Crystal record: Cu4OSe (P-43m)

Cu4OSe was modelled from Cu4OS (P-43m; itself made from Cu2O by substitution) by replacing S by Se.

Method
PBEsol: plane-wave DFT, gave the structure
HSE06: hybrid DFT, at the PBEsol geometry
MACE-MPA-0: machine-learned potential, relaxed for itself
r2SCAN+rVV10: meta-GGA DFT, relaxed for itself

Computing times, on virtual CPUs of a shared Intel Xeon (Granite Rapids) server
Method | k-points | One run
PBEsol | 5×5×5 | 13 s on 1 CPU
r2SCAN+rVV10 | 5×5×5 | 24 s on 1 CPU
HSE06 | 3×3×3 | 2.3 min on 1 CPU
MACE-MPA-0 | n/a | under 1 s on 1 CPU
One run is the wall time to compute the 6-atom cell from scratch, at fixed geometry with those k-points, plus any analysis of its bands, orbitals and charges, which differs between methods.

Properties
Property | PBEsol | HSE06 | MACE-MPA-0 | r2SCAN+rVV10
Band gap (eV) | 1.11 | 2.56 | n/a | 1.39
Formation energy (eV/atom) | −0.093 | n/a | −0.182 | −0.182
Volume per atom (Å³) | 16.93 | n/a | 17.74 | 17.04
Harmonic-mean electron mass (m_e) | 0.507 | n/a | n/a | 0.510
Harmonic-mean hole mass (m_e) | 0.42 | n/a | n/a | 0.49
Highest TO phonon at Γ (cm⁻¹) | 602 | n/a | 508 | 607

In PBEsol the gap is direct; the valence edge is mainly Cu d.

Stability
At 0 K, PBEsol finds it unstable, with imaginary vibration at the zone centre (down to 33i cm⁻¹).

Structure
data_Cu4OSe
_symmetry_space_group_name_H-M 'P-43m'
_symmetry_Int_Tables_number 215
_cell_length_a 4.666
_cell_length_b 4.666
_cell_length_c 4.666
_cell_angle_alpha 90
_cell_angle_beta 90
_cell_angle_gamma 90
loop_
_atom_site_label
_atom_site_fract_x
_atom_site_fract_y
_atom_site_fract_z
O1 0 0 0
Se1 0.5 0.5 0.5
Cu1 0.2261 0.2261 0.2261